Relaxed structures: AgCu4Sn

In AgCu4Sn, every Ag atom was replaced by Pd, In or Au. Each began in the structure of AgCu4Sn, and the atoms and the lattice relaxed within its symmetry.

AgCu4Sn (F-43m), relaxed in vdW-DF-cx (VASP):
{"group": "F-43m", "cell": {"a": 6.969}, "sites": [["Ag", "4a", 0, 0, 0], ["Cu", "16e", 0.1253, 0.1253, 0.6253], ["Sn", "4c", 0.25, 0.25, 0.25]]}

PdCu4Sn (F-43m), relaxed in vdW-DF-cx (VASP):
{"group": "F-43m", "cell": {"a": 6.888}, "sites": [["Cu", "16e", 0.1254, 0.1254, 0.6254], ["Pd", "4a", 0, 0, 0], ["Sn", "4c", 0.25, 0.25, 0.25]]}

InCu4Sn (F-43m), relaxed in vdW-DF-cx (VASP):
{"group": "F-43m", "cell": {"a": 7.12}, "sites": [["Cu", "16e", 0.1252, 0.1252, 0.6252], ["In", "4a", 0, 0, 0], ["Sn", "4c", 0.25, 0.25, 0.25]]}

AuCu4Sn (F-43m), relaxed in vdW-DF-cx (VASP):
{"group": "F-43m", "cell": {"a": 6.969}, "sites": [["Au", "4a", 0, 0, 0], ["Cu", "16e", 0.1252, 0.1252, 0.6252], ["Sn", "4c", 0.25, 0.25, 0.25]]}

InCu4Sn (F-43m), held on the lattice of AgCu4Sn, relaxed in r2SCAN (our DFT code):
{"group": "F-43m", "cell": {"a": 6.979}, "sites": [["Cu", "16e", 0.1252, 0.1252, 0.6252], ["In", "4a", 0, 0, 0], ["Sn", "4c", 0.25, 0.25, 0.25]]}

InCu4Sn (F-43m), held on the lattice of AgCu4Sn, relaxed in PBEsol (our DFT code):
{"group": "F-43m", "cell": {"a": 6.939}, "sites": [["Cu", "16e", 0.1252, 0.1252, 0.6252], ["In", "4a", 0, 0, 0], ["Sn", "4c", 0.25, 0.25, 0.25]]}

InCu4Sn (F-43m), held on the lattice of AgCu4Sn, relaxed in vdW-DF-cx (VASP):
{"group": "F-43m", "cell": {"a": 6.969}, "sites": [["Cu", "16e", 0.1252, 0.1252, 0.6252], ["In", "4a", 0, 0, 0], ["Sn", "4c", 0.25, 0.25, 0.25]]}
